Relaxed structures: InSb

The outermost plane of Sb on both faces of a (10-10) film of InSb was replaced by P, As or Bi. The film has 12 atoms in its cell. They relaxed, at the in-plane lattice that an earlier step gave it.

A (10-10) film of InSb, about 12 Å thick, relaxed in PBEsol (GPAW):
12
Lattice="7.568 0 0 0 4.5996 0 0 0 22.294" pbc="T T F"
Sb 6.639 2.299 6.208
In 4.075 2.299 7.185
In 7.27 4.599 7.741
Sb 2.61 4.599 7.856
Sb 6.447 4.599 10.447
In 3.609 4.599 10.529
Sb 2.663 2.299 11.847
In 7.394 2.299 11.765
Sb 6.394 2.299 14.438
In 3.486 2.299 14.553
In 0.291 4.599 15.109
Sb 2.855 4.599 16.086

A (10-10) film of InSb, about 12 Å thick, with P for the outermost Sb, relaxed in PBEsol (GPAW):
12
Lattice="7.568 0 0 0 4.5996 0 0 0 22.9494" pbc="T T F"
P 6.579 2.299 6.981
In 4.196 2.299 7.614
Sb 2.641 4.599 8.092
In 7.252 4.599 8.108
In 3.566 4.599 10.802
Sb 6.417 4.599 10.822
Sb 2.633 2.299 12.127
In 7.35 2.299 12.147
In 3.468 2.299 14.841
Sb 6.425 2.299 14.858
In 0.412 4.599 15.335
P 2.795 4.599 15.969

A (10-10) film of InSb, about 12 Å thick, with As for the outermost Sb, relaxed in PBEsol (GPAW):
12
Lattice="7.568 0 0 0 4.5996 0 0 0 22.9494" pbc="T T F"
As 6.605 2.299 6.809
In 4.161 2.299 7.582
Sb 2.628 4.599 8.119
In 7.252 4.599 8.095
In 3.579 4.599 10.817
Sb 6.425 4.599 10.809
Sb 2.641 2.299 12.14
In 7.363 2.299 12.132
Sb 6.412 2.299 14.83
In 3.468 2.299 14.854
In 0.377 4.599 15.367
As 2.821 4.599 16.141

A (10-10) film of InSb, about 12 Å thick, with Bi for the outermost Sb, relaxed in PBEsol (GPAW):
12
Lattice="7.568 0 0 0 4.5996 0 0 0 22.9494" pbc="T T F"
Bi 6.663 2.299 6.405
In 4.058 2.299 7.492
In 7.267 4.599 8.063
Sb 2.603 4.599 8.204
Sb 6.446 4.599 10.766
In 3.613 4.599 10.869
In 7.397 2.299 12.081
Sb 2.662 2.299 12.183
Sb 6.387 2.299 14.745
In 3.483 2.299 14.886
In 0.274 4.599 15.458
Bi 2.879 4.599 16.544
